Magnetic moments of Gd3FeGaS7 (P63)

The starting structure is Crystallography Open Database 1562646.

VASP relaxed the atoms and the lattice in PBE+U, with PBE PAW potentials (S, Fe_pv, Ga_d, Gd), a 520 eV cutoff, Gaussian smearing of 0.05 eV, U = 6 eV on Gd f and 3×3×4 k-points along the computed cell's own vectors. The spins are collinear and spin–orbit coupling is left out, so no moment has an orbital part. An atom's moment is the part within a sphere round it, so the atoms' moments needn't add up to the cell's. In a test, a search of spin orders like the one below ended with antiparallel spins for three in four known antiferromagnets, and with parallel ones for seven in eight ferromagnets.

Computing times, on virtual CPUs of a shared server
Method | k-points | Work | Runs | Total CPU time
PBE+U (VASP) | 3×3×4 | 1 cell of 24 atoms, relaxed | 6 | 50 h
A total includes any relaxation, mostly from another method's geometry, and further runs for band edges, spin states, other properties or references, whose cells and meshes can differ.

The PBE+U formation energy is against the pure elements, each relaxed by the same method. It includes the fitted corrections of Wang et al. (2021) that the Materials Project uses: −0.503 eV for each S. In a test on known compounds, such values lay typically 0.05 eV per atom from measured enthalpies, and over 0.18 in one case of ten. It doesn't show whether the crystal is stable against other compounds.

The crystal is hexagonal (P63). Its 24-atom cell in extended XYZ format, in Å:
24
Lattice="9.5901 0 0 -4.795 8.3052 0 0 0 6.2377" pbc="T T T"
S 0.185 7.602 5.889
S 3.099 3.961 2.77
S -1.881 4.664 5.889
S 4.61 0.703 2.77
S 1.696 4.344 5.889
S 6.676 3.641 2.77
S 4.795 2.768 5.979
S 0 5.537 2.861
S 4.912 6.525 4.825
S -3.195 7.516 1.706
S 1.484 0.992 4.825
S -0.117 1.781 1.706
S 7.99 0.789 4.825
S 3.311 7.314 1.706
Fe 0 0 0.123
Fe 0 0 3.242
Ga 4.795 2.768 3.718
Ga 0 5.537 0.599
Gd 2.227 6.536 4.175
Gd 5.043 5.197 1.056
Gd -1.979 6.966 4.175
Gd 2.568 1.769 1.056
Gd -0.248 3.108 4.175
Gd 6.774 1.339 1.056

Spin moments in μB, in the same order of atoms:
PBE+U: 0.00 −0.02 0.02 0.00 0.00 0.01 −0.01 0.01 −0.01 −0.01 0.01 0.00 0.00 0.00 0.00 0.00 0.00 0.00 6.87 6.87 −6.87 6.87 −6.87 −6.87

Net spin moment of the 24-atom cell: PBE+U gives 0.00 μB
Formation energy: PBE+U gives −1.748 eV/atom
Volume: PBE+U gives 20.70 Å³ per atom

In PBE+U the state given has antiparallel spins that cancel, and a gap at the computed k-points. Its spins started with sizes of 7 μB on Gd. The crystal was first relaxed from a start with parallel spins, and two other patterns of signs were then tried at that geometry. The lower lay 1 meV per atom of Gd below the first state, so it was relaxed in its turn and is the one given. The first had parallel spins, with a net moment of 42.00 μB for this cell. So small a difference leaves the true order open. The relaxation kept the symmetry of the atoms and their starting spins. Any distortions of under 0.02 Å were then averaged out.

The measured lattice constant a is 9.6933 Å at 293 K (Yin et al., 2013; the middle of 3 reports), while PBE+U gives 9.590 Å. The measured lattice constant c is 6.1281 Å at 293 K (Yin et al., 2013; the middle of 3 reports), while PBE+U gives 6.238 Å.